RhCoHgAl (F-43m)

RhCoHgAl was derived from RhCoZnAl (F-43m) by replacing Zn by Hg.

How was it computed?
VASP relaxed the cell in PBEsol, with PBE PAW potentials (Al, Co, Rh_pv, Hg), a 450 eV cutoff, Gaussian smearing of 0.1 eV. That geometry also served for the hybrid HSE06 (VASP). A copy was also relaxed with the machine-learned potential MACE-MPA-0 and r2SCAN (VASP).

Computing times, on virtual CPUs of a shared AMD EPYC server
Method | k-points | One run
PBEsol (VASP) | 12×12×12 | 1.9 min on 1 CPU
r2SCAN (VASP) | 12×12×12 | 4.8 min on 2 CPUs
HSE06 (VASP) | 10×10×10 | 35 min on 16 CPUs
RPA@r2SCAN (VASP) | n/a | 32 min on 16 CPUs
MACE-MPA-0 | n/a | under 1 s on 1 CPU
One run is the wall time to compute the 4-atom cell from scratch, at fixed geometry with those k-points, plus any analysis of its bands, orbitals and charges, which differs between methods. HSE06 (VASP) takes its exact exchange from every second k-point along each axis. The RPA's time for a cell covers about twenty starts of its program, on the primitive cell and several k-meshes, which count as one run.

The Fermi velocity is from interpolated bands, which at times puts it 10 to 20% too low. HSE06 tends to make a metal's bands too wide and its moments too large, so a GGA is often nearer to measurement. The density of states is a broadened average over interpolated bands, and can be 20% or more from the value at the Fermi level itself. The spins were started parallel, and another order may lie lower.

Where are the atoms?
The crystal is cubic (F-43m). Its primitive cell in extended XYZ format, in Å:
4
Lattice="0 3.0513 3.0513 3.0513 0 3.0513 3.0513 3.0513 0" pbc="T T T"
Al 1.526 1.526 1.526
Co 0 0 0
Hg 4.577 4.577 4.577
Rh 3.051 3.051 3.051

What does the calculation predict?
Formation energy (eV/atom): PBEsol gives −0.135, MACE-MPA-0 gives −0.101
Spin moment per atom (μB): PBEsol gives 0.05, HSE06 gives 0.38, r2SCAN gives 0.37
Volume per atom (Å³): PBEsol gives 14.20, MACE-MPA-0 gives 14.93
Bulk modulus (GPa): PBEsol gives 183, MACE-MPA-0 gives 168
Density of states at E_F (states/eV per atom): PBEsol gives 0.69, HSE06 gives 0.33, r2SCAN gives 0.55
Shear modulus (GPa): PBEsol gives 42, MACE-MPA-0 gives 38
Debye temperature from elasticity (K): PBEsol gives 266, MACE-MPA-0 gives 256
Highest phonon at Γ (cm⁻¹): PBEsol gives 245, MACE-MPA-0 gives 227
Mean Fermi velocity (10⁵ m/s): PBEsol gives 3.1, r2SCAN gives 6.1

It has no band gap in PBEsol, and the states at the Fermi level are mainly Co d and Rh d. It has none in HSE06 either.

What is known of its stability?
At 0 K, PBEsol finds no imaginary vibration at the zone centre. The RPA's numerical error is about 5 meV per atom in a crystal with a clear gap and 15 in one without, or at times three times that, so it doesn't resolve smaller differences. Its formation energies count from magnetic elements whose own energies can be 0.1 to 0.2 eV per atom off. In RPA@r2SCAN (VASP), at the PBEsol geometry and so with some strain energy, this crystal's formation energy from the elements is −0.133 eV/atom.